Relaxed structures: KI

Films of KI with (001) faces were cut to different thicknesses. Each has the bulk's composition, and bare surfaces. The in-plane lattice was held at the bulk's, and all atoms relaxed.

The (001) surface of KI (Fm-3m), 7.0 Å film, relaxed in PBEsol (GPAW):
4
Lattice="4.9441 0 0 0 4.9441 0 0 0 16.5068" pbc="T T F"
I 0 0 6.446
K 2.472 2.472 6.596
K 0 0 9.911
I 2.472 2.472 10.06

The (001) surface of KI (Fm-3m), 10.5 Å film, relaxed in PBEsol (GPAW):
6
Lattice="4.9441 0 0 0 4.9441 0 0 0 20.0137" pbc="T T F"
I 0 0 6.478
K 2.472 2.472 6.555
K 0 0 10.007
I 2.472 2.472 10.007
I 0 0 13.536
K 2.472 2.472 13.459

The (001) surface of KI (Fm-3m), 14.0 Å film, relaxed in PBEsol (GPAW):
8
Lattice="4.9441 0 0 0 4.9441 0 0 0 23.5205" pbc="T T F"
I 0 0 6.468
K 2.472 2.472 6.571
K 0 0 9.978
I 2.472 2.472 10.031
I 0 0 13.49
K 2.472 2.472 13.543
K 0 0 16.95
I 2.472 2.472 17.052

The (001) surface of KI (Fm-3m), 17.5 Å film, relaxed in PBEsol (GPAW):
10
Lattice="4.9441 0 0 0 4.9441 0 0 0 27.0274" pbc="T T F"
I 0 0 6.474
K 2.472 2.472 6.566
K 0 0 9.99
I 2.472 2.472 10.022
I 0 0 13.514
K 2.472 2.472 13.514
K 0 0 17.037
I 2.472 2.472 17.006
K 2.472 2.472 20.461
I 0 0 20.553
